Crystal record: Sn4As3P (Pm-3m)

This crystal was derived from SnP (Fm-3m) by replacing 75% of the P by As in an ordered pattern.

PBE: plane-wave DFT (our DFT code), gave the structure
PET-OMAD-S: machine-learned potential, relaxed for itself
PBE+D3(BJ): plane-wave DFT (VASP), relaxed for itself

Computing times, on virtual CPUs of a shared Intel Xeon (Granite Rapids) server
Method | k-points | One run
PBE (our DFT code) | 7×7×7 | 35 s on 1 CPU
PBE+D3(BJ) (VASP) | 7×7×7 | not given
PET-OMAD-S | n/a | under 1 s on 1 CPU
One run is the wall time to compute the 8-atom cell from scratch, at fixed geometry with those k-points, plus any analysis of its bands, orbitals and charges, which differs between methods.

The density of states is a broadened average over interpolated bands, and can be 20% or more from the value at the Fermi level itself. The formation energy's elemental references include orthorhombic P.

Property | PBE | PET-OMAD-S | PBE+D3(BJ)
Formation energy (eV/atom) | −0.038 | −0.086 | −0.097
Volume per atom (Å³) | 23.86 | 22.70 | 22.91
Bulk modulus (GPa) | 66 | 74 | n/a
Density of states within 0.4 eV of E_F (states/eV per atom) | 0.37 | n/a | 0.35
Shear modulus (GPa) | 35 | 33 | n/a
Debye temperature from elasticity (K) | 269 | 262 | n/a

It has no band gap in PBE, and the states at the Fermi level are mainly As p, Sn p and Sn s.

At 0 K, PET-OMAD-S finds no imaginary vibration in a supercell of 64 atoms. Its PBE energy of mixing from SnP and SnAs in the Fm-3m structure is +10 meV/atom.

Cubic, Pm-3m (No. 221), with a = 5.758 Å
As 3d (0, 0, 1/2)
P 1b (1/2, 1/2, 1/2)
Sn 3c (0, 1/2, 1/2), 1a (0, 0, 0)